Relaxed structures: Mg2Sn2Se3Te

In Mg2Sn2Se3Te, a fraction x of the Mg atoms was replaced by Zn. Every composition used one cell of 8 atoms with 2 of these sites, and the atoms and the lattice relaxed.

Mg2Sn2Se3Te (Cm), relaxed in PBEsol (our DFT code):
{"group": "Cm", "cell": {"a": 13.645, "b": 4.119, "c": 7.174, "beta": 100.05}, "sites": [["Mg", "2a", 0.0126, 0.5, 0.4851], ["Mg", "2a", 0.2445, 0.5, 0.2337], ["Se", "2a", 0.1224, 0.5, 0.8845], ["Se", "2a", 0.1272, 0, 0.3787], ["Se", "2a", 0.3666, 0, 0.1497], ["Sn", "2a", 0.2497, 0, 0.7609], ["Sn", "2a", 0.4954, 0.5, 0.0091], ["Te", "2a", 0.3816, 0.5, 0.5983]]}

Mg2Sn2Se3Te (Cm), relaxed in LDA (VASP):
{"group": "Cm", "cell": {"a": 13.534, "b": 4.088, "c": 7.115, "beta": 100.04}, "sites": [["Mg", "2a", 0.013, 0.5, 0.4855], ["Mg", "2a", 0.2442, 0.5, 0.2336], ["Se", "2a", 0.1223, 0.5, 0.8843], ["Se", "2a", 0.1274, 0, 0.3786], ["Se", "2a", 0.3665, 0, 0.1503], ["Sn", "2a", 0.2497, 0, 0.761], ["Sn", "2a", 0.495, 0.5, 0.0093], ["Te", "2a", 0.3818, 0.5, 0.5974]]}

Mg2Sn2Se3Te (Cm), relaxed in HSE12s (our DFT code):
{"group": "Cm", "cell": {"a": 13.7, "b": 4.13, "c": 7.371, "beta": 99.86}, "sites": [["Mg", "2a", 0.0024, 0.5, 0.4545], ["Mg", "2a", 0.2503, 0.5, 0.2368], ["Se", "2a", 0.1244, 0, 0.3862], ["Se", "2a", 0.1284, 0.5, 0.906], ["Se", "2a", 0.3642, 0, 0.1491], ["Sn", "2a", 0.0003, 0, 0.0072], ["Sn", "2a", 0.246, 0, 0.754], ["Te", "2a", 0.3841, 0.5, 0.6062]]}

Mg2Sn2Se3Te (Cm), relaxed in HSE06 (our DFT code):
{"group": "Cm", "cell": {"a": 13.709, "b": 4.132, "c": 7.365, "beta": 99.89}, "sites": [["Mg", "2a", 0.003, 0.5, 0.4566], ["Mg", "2a", 0.2495, 0.5, 0.2374], ["Se", "2a", 0.1247, 0, 0.3851], ["Se", "2a", 0.1282, 0.5, 0.9046], ["Se", "2a", 0.3643, 0, 0.1486], ["Sn", "2a", 0.2465, 0, 0.7554], ["Sn", "2a", 0.4996, 0.5, 0.0077], ["Te", "2a", 0.3842, 0.5, 0.6046]]}

Mg2Sn2Se3Te (Cm), relaxed in AM05 (SIESTA):
{"group": "Cm", "cell": {"a": 13.759, "b": 4.15, "c": 7.23, "beta": 100.1}, "sites": [["Mg", "2a", 0.0121, 0.5, 0.4848], ["Mg", "2a", 0.2448, 0.5, 0.2337], ["Se", "2a", 0.1229, 0.5, 0.8853], ["Se", "2a", 0.1268, 0, 0.3789], ["Se", "2a", 0.3665, 0, 0.1502], ["Sn", "2a", 0.2498, 0, 0.7599], ["Sn", "2a", 0.4954, 0.5, 0.0089], ["Te", "2a", 0.3817, 0.5, 0.5984]]}

MgZnSn2Se3Te (Cm), relaxed in LDA (VASP):
{"group": "Cm", "cell": {"a": 14.429, "b": 4.107, "c": 7.092, "beta": 103.56}, "sites": [["Mg", "2a", 0.0106, 0.5, 0.5258], ["Se", "2a", 0.1245, 0.5, 0.8767], ["Se", "2a", 0.3586, 0, 0.0546], ["Se", "2a", 0.4103, 0.5, 0.5852], ["Sn", "2a", 0.2606, 0.5, 0.2575], ["Sn", "2a", 0.4821, 0.5, 0.9784], ["Te", "2a", 0.1443, 0, 0.4197], ["Zn", "2a", 0.2089, 0, 0.802]]}

MgZnSn2Se3Te (Cm), relaxed in vdW-DF2 (VASP):
{"group": "Cm", "cell": {"a": 15.919, "b": 4.311, "c": 7.761, "beta": 105.3}, "sites": [["Mg", "2a", 0.489, 0, 0.4299], ["Se", "2a", 0.0822, 0, 0.4253], ["Se", "2a", 0.1424, 0.5, 0.9768], ["Se", "2a", 0.3676, 0, 0.1308], ["Sn", "2a", 0.0321, 0, 0.0318], ["Sn", "2a", 0.2466, 0, 0.7226], ["Te", "2a", 0.3497, 0.5, 0.5776], ["Zn", "2a", 0.2905, 0.5, 0.2052]]}

MgZnSn2Se3Te (Cm), relaxed in r2SCAN (our DFT code):
{"group": "Cm", "cell": {"a": 15.335, "b": 4.143, "c": 7.233, "beta": 102.31}, "sites": [["Mg", "2a", 0.0259, 0.5, 0.5523], ["Se", "2a", 0.1249, 0.5, 0.8941], ["Se", "2a", 0.3478, 0, 0.019], ["Se", "2a", 0.422, 0.5, 0.5708], ["Sn", "2a", 0.2627, 0.5, 0.2702], ["Sn", "2a", 0.4638, 0.5, 0.9601], ["Te", "2a", 0.1524, 0, 0.4287], ["Zn", "2a", 0.2004, 0, 0.8047]]}

MgZnSn2Se3Te (Cm), relaxed in HSE12s (our DFT code):
{"group": "Cm", "cell": {"a": 15.292, "b": 4.145, "c": 7.237, "beta": 102.28}, "sites": [["Mg", "2a", 0.0251, 0.5, 0.553], ["Se", "2a", 0.1245, 0.5, 0.8938], ["Se", "2a", 0.3491, 0, 0.0213], ["Se", "2a", 0.4217, 0.5, 0.5719], ["Sn", "2a", 0.2622, 0.5, 0.2695], ["Sn", "2a", 0.4647, 0.5, 0.96], ["Te", "2a", 0.1516, 0, 0.4263], ["Zn", "2a", 0.2011, 0, 0.8042]]}

MgZnSn2Se3Te (Cm), relaxed in HSE06 (our DFT code):
{"group": "Cm", "cell": {"a": 15.328, "b": 4.144, "c": 7.224, "beta": 102.1}, "sites": [["Mg", "2a", 0.0267, 0.5, 0.5528], ["Se", "2a", 0.1237, 0.5, 0.8968], ["Se", "2a", 0.3477, 0, 0.0202], ["Se", "2a", 0.4227, 0.5, 0.5705], ["Sn", "2a", 0.2631, 0.5, 0.269], ["Sn", "2a", 0.4644, 0.5, 0.9592], ["Te", "2a", 0.1516, 0, 0.4271], ["Zn", "2a", 0.2001, 0, 0.8045]]}

MgZnSn2Se3Te (Cm), relaxed in AM05 (SIESTA):
{"group": "Cm", "cell": {"a": 14.812, "b": 4.17, "c": 7.226, "beta": 103.54}, "sites": [["Mg", "2a", 0.0145, 0.5, 0.5289], ["Se", "2a", 0.1241, 0.5, 0.8811], ["Se", "2a", 0.3564, 0, 0.0508], ["Se", "2a", 0.4138, 0.5, 0.5822], ["Sn", "2a", 0.261, 0.5, 0.2614], ["Sn", "2a", 0.4781, 0.5, 0.9751], ["Te", "2a", 0.145, 0, 0.4194], ["Zn", "2a", 0.207, 0, 0.8011]]}

Zn2Sn2Se3Te (Cm), relaxed in PBEsol (our DFT code):
{"group": "Cm", "cell": {"a": 14.796, "b": 4.064, "c": 7.147, "beta": 102.86}, "sites": [["Se", "2a", 0.1288, 0.5, 0.877], ["Se", "2a", 0.3549, 0, 0.0326], ["Se", "2a", 0.4176, 0.5, 0.575], ["Sn", "2a", 0.2572, 0.5, 0.2627], ["Sn", "2a", 0.4766, 0.5, 0.9776], ["Te", "2a", 0.1428, 0, 0.415], ["Zn", "2a", 0.0125, 0.5, 0.5696], ["Zn", "2a", 0.2096, 0, 0.7905]]}

Zn2Sn2Se3Te (Cm), relaxed in LDA (VASP):
{"group": "Cm", "cell": {"a": 14.553, "b": 4.033, "c": 7.06, "beta": 102.74}, "sites": [["Se", "2a", 0.1276, 0.5, 0.876], ["Se", "2a", 0.3554, 0, 0.0388], ["Se", "2a", 0.4164, 0.5, 0.5763], ["Sn", "2a", 0.258, 0.5, 0.2606], ["Sn", "2a", 0.4797, 0.5, 0.9806], ["Te", "2a", 0.1404, 0, 0.4146], ["Zn", "2a", 0.0123, 0.5, 0.5613], ["Zn", "2a", 0.2103, 0, 0.7918]]}

Zn2Sn2Se3Te (Cm), relaxed in vdW-DF2 (VASP):
{"group": "Cm", "cell": {"a": 16.622, "b": 4.259, "c": 7.995, "beta": 108.98}, "sites": [["Se", "2a", 0.0846, 0, 0.4144], ["Se", "2a", 0.1428, 0.5, 0.9877], ["Se", "2a", 0.3585, 0, 0.1509], ["Sn", "2a", 0.0354, 0, 0.0166], ["Sn", "2a", 0.2474, 0, 0.7265], ["Te", "2a", 0.3422, 0.5, 0.5956], ["Zn", "2a", 0.2892, 0.5, 0.2324], ["Zn", "2a", 0.4998, 0, 0.3759]]}

Zn2Sn2Se3Te (Cm), relaxed in r2SCAN (our DFT code):
{"group": "Cm", "cell": {"a": 15.995, "b": 4.072, "c": 7.672, "beta": 107.43}, "sites": [["Se", "2a", 0.0833, 0, 0.4163], ["Se", "2a", 0.145, 0.5, 0.9998], ["Se", "2a", 0.3596, 0, 0.1437], ["Sn", "2a", 0.0362, 0, 0.0263], ["Sn", "2a", 0.2459, 0, 0.726], ["Te", "2a", 0.341, 0.5, 0.5898], ["Zn", "2a", 0.2909, 0.5, 0.2284], ["Zn", "2a", 0.498, 0, 0.3697]]}

Zn2Sn2Se3Te (Cm), relaxed in HSE06 (our DFT code) (doubtful: it relaxed to a cell whose proportions differ from the given one's by over 8%):
{"group": "Cm", "cell": {"a": 16.172, "b": 4.072, "c": 7.717, "beta": 107.7}, "sites": [["Se", "2a", 0.0836, 0, 0.413], ["Se", "2a", 0.1455, 0.5, 0.0017], ["Se", "2a", 0.359, 0, 0.1439], ["Sn", "2a", 0.038, 0, 0.0262], ["Sn", "2a", 0.2452, 0, 0.7255], ["Te", "2a", 0.3394, 0.5, 0.5928], ["Zn", "2a", 0.2913, 0.5, 0.231], ["Zn", "2a", 0.498, 0, 0.3659]]}

Zn2Sn2Se3Te (Cm), relaxed in AM05 (SIESTA):
{"group": "Cm", "cell": {"a": 14.911, "b": 4.088, "c": 7.195, "beta": 102.56}, "sites": [["Se", "2a", 0.1271, 0.5, 0.8813], ["Se", "2a", 0.3533, 0, 0.0367], ["Se", "2a", 0.4192, 0.5, 0.5751], ["Sn", "2a", 0.2584, 0.5, 0.2647], ["Sn", "2a", 0.4765, 0.5, 0.9759], ["Te", "2a", 0.1401, 0, 0.4158], ["Zn", "2a", 0.0168, 0.5, 0.5588], ["Zn", "2a", 0.2086, 0, 0.7917]]}
